Relaxed structures: GdTiO3

Films of GdTiO3 with (100) faces were cut to different thicknesses. Each has the bulk's composition, and bare surfaces. The in-plane lattice was held at the bulk's, and all atoms relaxed.

The (100) surface of GdTiO3 (Pnma), 5.6 Å film, spin-polarized, relaxed in PBEsol:
20
Lattice="7.6425 0 0 0 5.3401 0 0 0 18.0721" pbc="T T F"
O 3.974 4.338 6.708
O 7.49 4.338 6.708
Gd 1.911 5.241 7.225
O 5.732 2.143 7.415
Ti 3.921 2.807 7.714
Ti 7.543 2.807 7.714
O 1.911 3.131 7.907
Gd 5.732 5.295 7.897
O 0.38 0.971 8.639
O 3.442 0.971 8.639
O 4.201 3.641 9.433
O 7.263 3.641 9.433
O 5.732 0.461 10.165
Gd 1.911 2.625 10.175
Ti 0.099 0.137 10.358
Ti 3.722 0.137 10.358
O 1.911 4.813 10.657
Gd 5.732 2.571 10.848
O 0.153 1.668 11.365
O 3.668 1.668 11.365

The (100) surface of GdTiO3 (Pnma), 8.4 Å film, spin-polarized, relaxed in PBEsol (doubtful):
30
Lattice="7.6425 0 0 0 5.3401 0 0 0 20.8816" pbc="T T F"
O 3.992 4.449 6.739
O 7.472 4.449 6.739
O 5.732 2.186 7.341
Gd 1.911 5.335 7.32
Ti 3.931 2.849 7.635
Ti 7.533 2.849 7.635
O 1.911 3.109 7.738
Gd 5.732 0.032 7.935
O 0.386 1.065 8.744
O 3.435 1.065 8.744
O 4.188 3.683 9.369
O 7.276 3.683 9.369
Gd 1.911 2.547 9.988
O 5.732 0.529 10.273
Ti 0 0 10.441
Ti 3.821 0 10.441
O 1.911 4.811 10.608
Gd 5.732 2.793 10.894
O 0.366 1.657 11.512
O 3.455 1.657 11.512
O 4.207 4.275 12.138
O 7.256 4.275 12.138
Gd 1.911 5.308 12.946
O 5.732 2.231 13.143
Ti 0.11 2.491 13.247
Ti 3.711 2.491 13.247
O 1.911 3.154 13.541
Gd 5.732 0.005 13.562
O 0.17 0.891 14.143
O 3.651 0.891 14.143

The (100) surface of GdTiO3 (Pnma), 11.2 Å film, spin-polarized, relaxed in PBEsol (doubtful):
40
Lattice="7.6425 0 0 0 5.3401 0 0 0 23.691" pbc="T T F"
O 3.98 4.419 6.744
O 7.484 4.419 6.744
O 5.732 2.167 7.348
Gd 1.911 5.298 7.341
Ti 3.922 2.814 7.643
Ti 7.541 2.814 7.643
O 1.911 3.067 7.749
Gd 5.732 0.002 7.907
O 0.385 1.047 8.756
O 3.437 1.047 8.756
O 4.198 3.642 9.379
O 7.266 3.642 9.379
Gd 1.911 2.514 10.023
O 5.732 0.515 10.219
Ti 3.834 5.324 10.419
Ti 7.629 5.324 10.419
O 1.911 4.775 10.543
Gd 5.732 2.721 10.876
O 0.385 1.593 11.57
O 3.436 1.593 11.57
O 4.206 4.263 12.121
O 7.258 4.263 12.121
Gd 1.911 0.051 12.815
O 5.732 2.105 13.148
Ti 0.013 2.654 13.272
Ti 3.808 2.654 13.272
O 1.911 3.185 13.471
Gd 5.732 5.184 13.668
O 0.377 0.972 14.312
O 3.444 0.972 14.312
O 4.206 3.717 14.935
O 7.258 3.717 14.935
Gd 1.911 2.672 15.784
O 5.732 0.397 15.942
Ti 0.101 0.144 16.048
Ti 3.72 0.144 16.048
Gd 5.732 2.628 16.35
O 1.911 4.837 16.343
O 0.159 1.749 16.947
O 3.662 1.749 16.947
